Relaxed structures: Lu

Biaxial strain was applied to pure Lu in the (0001) plane. Positive strain is tensile. The atoms and the rest of the lattice relaxed, so that the only stress is the imposed one.

Lu (P63/mmc), relaxed in optB88-vdW (CP2K):
{"group": "P6_3/mmc", "cell": {"a": 3.466, "c": 5.37}, "sites": [["Lu", "2c", "1/3", "2/3", 0.25]]}

Lu (P63/mmc), +1% biaxial strain in the (0001) plane, relaxed in r2SCAN (VASP):
{"group": "P6_3/mmc", "cell": {"a": 3.543, "c": 5.448}, "sites": [["Lu", "2c", "1/3", "2/3", 0.25]]}

Lu (P63/mmc), +1% biaxial strain in the (0001) plane, relaxed in optB88-vdW (CP2K):
{"group": "P6_3/mmc", "cell": {"a": 3.501, "c": 5.345}, "sites": [["Lu", "2c", "1/3", "2/3", 0.25]]}

Lu (P63/mmc), +2% biaxial strain in the (0001) plane, relaxed in r2SCAN (VASP):
{"group": "P6_3/mmc", "cell": {"a": 3.578, "c": 5.425}, "sites": [["Lu", "2c", "1/3", "2/3", 0.25]]}

Lu (P63/mmc), +2% biaxial strain in the (0001) plane, relaxed in optB88-vdW (CP2K):
{"group": "P6_3/mmc", "cell": {"a": 3.535, "c": 5.322}, "sites": [["Lu", "2c", "1/3", "2/3", 0.25]]}

Lu (P63/mmc), +3% biaxial strain in the (0001) plane, relaxed in r2SCAN (VASP):
{"group": "P6_3/mmc", "cell": {"a": 3.613, "c": 5.404}, "sites": [["Lu", "2c", "1/3", "2/3", 0.25]]}

Lu (P63/mmc), +3% biaxial strain in the (0001) plane, relaxed in optB88-vdW (CP2K):
{"group": "P6_3/mmc", "cell": {"a": 3.57, "c": 5.299}, "sites": [["Lu", "2c", "1/3", "2/3", 0.25]]}

Lu (P63/mmc), +3% biaxial strain in the (0001) plane, other dimensions held, relaxed in r2SCAN (VASP):
{"group": "P6_3/mmc", "cell": {"a": 3.613, "c": 5.469}, "sites": [["Lu", "2c", "1/3", "2/3", 0.25]]}

Lu (P63/mmc), +3% biaxial strain in the (0001) plane, other dimensions held, relaxed in optB88-vdW (CP2K):
{"group": "P6_3/mmc", "cell": {"a": 3.57, "c": 5.37}, "sites": [["Lu", "2c", "1/3", "2/3", 0.25]]}
